Ga8P5N2Sb (R3m)

Ga8P5N2Sb was built from In8P5As2Sb (R3m; itself made from InP by substitution) by replacing In by Ga, then replacing As by N.

PBEsol: plane-wave DFT (VASP), gave the structure
PET-OMAD-S: machine-learned potential, relaxed for itself

Computing times, on virtual CPUs of a shared server
Method | k-points | One run
PBEsol (VASP) | 7×7×7 | 3.1 min on 12 CPUs
PET-OMAD-S | n/a | under 1 s on 1 CPU
One run is the wall time to compute the 16-atom cell from scratch, at fixed geometry with those k-points, plus any analysis of its bands, orbitals and charges, which differs between methods.

The formation energy's elemental references include orthorhombic P.

The crystal is trigonal (R3m). Its primitive cell in POSCAR format:
Ga8P5N2Sb
1.0
-3.7414 0 0
1.8707 -3.2401 0
1.8707 1.08 24.7859
P N Ga Sb
5 2 8 1
Direct
0.0647 0.0324 0.0971
0.5504 0.7752 0.3256
0.3027 0.1513 0.454
0.8268 0.9134 0.7402
0.3128 0.6564 0.9692
0.807 0.4035 0.2104
0.569 0.2845 0.8535
0.0018 0.0009 0.0026
0.7543 0.3772 0.1315
0.486 0.743 0.2291
0.2386 0.1193 0.3579
0.9911 0.4955 0.4866
0.7653 0.8826 0.6479
0.5173 0.2587 0.776
0.2496 0.6248 0.8744
0.0626 0.5313 0.5939

Formation energy (eV/atom): PBEsol gives −0.192, PET-OMAD-S gives −0.201
Volume per atom (Å³): PBEsol gives 18.78, PET-OMAD-S gives 18.67
Bulk modulus (GPa): PET-OMAD-S gives 84

It has no band gap in PBEsol.

At 0 K, PET-OMAD-S finds no imaginary vibration in a supercell of 64 atoms.